Relaxed structures: CsGeI3

In CsGeI3, a fraction x of the Cs atoms was replaced by K. Every composition used one cell of 10 atoms with 2 of these sites, and the atoms and the lattice relaxed.

CsGeI3 (R3m), relaxed in PBEsol (our DFT code):
{"group": "R3m", "cell": {"a": 8.256, "c": 10.311}, "sites": [["Cs", "3a", 0, 0, 0.0914], ["Ge", "3a", 0, 0, 0.617], ["I", "9b", 0.0014, 0.5007, 0.0892]]}

CsGeI3 (R3m), relaxed in LDA (CP2K):
{"group": "R3m", "cell": {"a": 8.164, "c": 10.247}, "sites": [["Cs", "3a", 0, 0, 0.0914], ["Ge", "3a", 0, 0, 0.6201], ["I", "9b", 0.0046, 0.5023, 0.0882]]}

CsKGe2I6 (R3m), unstable to distortion according to a learned potential, relaxed in PBEsol (our DFT code):
{"group": "R3m", "cell": {"a": 8.211, "c": 20.769}, "sites": [["Cs", "3a", 0, 0, 0.2036], ["Ge", "3a", 0, 0, 0.4423], ["Ge", "3a", 0, 0, 0.9433], ["I", "9b", 0.0019, 0.501, 0.7068], ["I", "9b", 0.0034, 0.5017, 0.2078], ["K", "3a", 0, 0, 0.6791]]}

CsKGe2I6 (R3m), unstable to distortion according to a learned potential, relaxed in LDA (CP2K):
{"group": "R3m", "cell": {"a": 8.118, "c": 20.738}, "sites": [["Cs", "3a", 0, 0, 0.2033], ["Ge", "3a", 0, 0, 0.4406], ["Ge", "3a", 0, 0, 0.9419], ["I", "9b", 0.0049, 0.5024, 0.7077], ["I", "9b", 0.0065, 0.5032, 0.2088], ["K", "3a", 0, 0, 0.6768]]}

KGeI3 (R3m), relaxed in r2SCAN (our DFT code):
{"group": "R3m", "cell": {"a": 8.283, "c": 11.257}, "sites": [["Ge", "3a", 0, 0, 0.1171], ["I", "9b", 0.1678, 0.3355, 0.9052], ["K", "3a", 0, 0, 0.6554]]}

KGeI3 (R3m), relaxed in PBEsol (our DFT code):
{"group": "R3m", "cell": {"a": 8.151, "c": 10.533}, "sites": [["Ge", "3a", 0, 0, 0.1097], ["I", "9b", 0.0036, 0.5018, 0.5786], ["K", "3a", 0, 0, 0.6425]]}

KGeI3 (R3m), relaxed in LDA (CP2K):
{"group": "R3m", "cell": {"a": 8.059, "c": 10.565}, "sites": [["Ge", "3a", 0, 0, 0.6098], ["I", "9b", 0.0064, 0.5032, 0.0738], ["K", "3a", 0, 0, 0.1447]]}
